Orthorhombic La4BiSb from first principles

This crystal was derived from La4BiSb (I4mm; itself made from La2Bi by substitution) by rearranging the Sb and Bi atoms into a pattern of space group Cmcm.

Method
Structure relaxed by PBE in a DFT program. Also run on that structure: r2SCAN+SOC. Relaxed separately: the machine-learned potential SevenNet-l3i5.

Computing times, on virtual CPUs of a shared Intel Xeon (Granite Rapids) server
Method | k-points | One run
PBE | 5×5×5 | 3.8 min on 1 CPU
r2SCAN+SOC | 5×5×5 | 9.7 min on 4 CPUs
SevenNet-l3i5 | n/a | under 1 s on 1 CPU
One run is the wall time to compute the 12-atom cell from scratch, at fixed geometry with those k-points, plus any analysis of its bands, orbitals and charges, which differs between methods.

The density of states is a broadened average over interpolated bands, and can be 20% or more from the value at the Fermi level itself. The k-mesh alone can make changes of about 3% in the density of states, so its trend here is hardly resolved.

Structure
data_La4BiSb
_symmetry_space_group_name_H-M 'Cmcm'
_symmetry_Int_Tables_number 63
_cell_length_a 6.625
_cell_length_b 18.412
_cell_length_c 6.628
_cell_angle_alpha 90
_cell_angle_beta 90
_cell_angle_gamma 90
loop_
_atom_site_label
_atom_site_fract_x
_atom_site_fract_y
_atom_site_fract_z
Sb1 0 0.6125 0.25
Bi1 0 0.111 0.75
La1 0.25 0.25 0
La2 0 0.4302 0.25
La3 0 0.0726 0.25

Properties
Method | Formation energy (eV/atom) | Volume per atom (Å³) | Bulk modulus (GPa) | Density of states within 0.4 eV of E_F (states/eV per atom)
PBE | −0.828 | 33.69 | n/a | 1.20
r2SCAN+SOC | n/a | n/a | n/a | 1.08
SevenNet-l3i5 | −0.838 | 33.78 | 51 | n/a

It has no band gap in PBE, and the states at the Fermi level are mainly La d.

Stability
At 0 K, SevenNet-l3i5 finds no imaginary vibration in a supercell of 48 atoms. In PBE another ordering, of space group Cmmm, lies 3 meV/atom lower.